Crystal record: CdPtSi (Pnma)

This crystal was built from MgPtSi (Pnma) by replacing Mg by Cd.

Method
r2SCAN: meta-GGA DFT (VASP), gave the structure
MACE-MPA-0: machine-learned potential, relaxed for itself
TM: meta-GGA DFT (VASP), relaxed for itself

Computing times, on virtual CPUs of a shared Intel Xeon server
Method | k-points | One run
r2SCAN (VASP) | 5×7×4 | 2.8 min on 2 CPUs
MS2 (VASP) | 5×7×4 | 3.8 min on 2 CPUs
TM (VASP) | 5×7×4 | 91 s on 4 CPUs
MACE-MPA-0 | n/a | under 1 s on 1 CPU
One run is the wall time to compute the 12-atom cell from scratch, at fixed geometry with those k-points, plus any analysis of its bands, orbitals and charges, which differs between methods.

TM is Tao and Mo's meta-GGA, which comes from an expansion of the density matrix. The density of states is a broadened average over interpolated bands, and can be 20% or more from the value at the Fermi level itself.

Properties
Property | Method and value
Formation energy (eV/atom) | r2SCAN gives −0.399, MACE-MPA-0 gives −0.397, TM gives −0.402
Volume per atom (Å³) | r2SCAN gives 16.89, MACE-MPA-0 gives 17.15, TM gives 16.47
Bulk modulus (GPa) | MACE-MPA-0 gives 119
Density of states within 0.4 eV of E_F (states/eV per atom) | r2SCAN gives 0.30, TM gives 0.31

It has no band gap in r2SCAN.

Stability
At 0 K, MACE-MPA-0 finds no imaginary vibration in a supercell of 24 atoms.

Structure
The crystal is orthorhombic, Pnma (No. 62), with a = 6.646 Å, b = 3.872 Å, c = 7.877 Å. Its sites are Cd 4c (0.026, 3/4, 0.155); Si 4c (0.351, 1/4, 0.056); Pt 4c (0.206, 1/4, 0.362).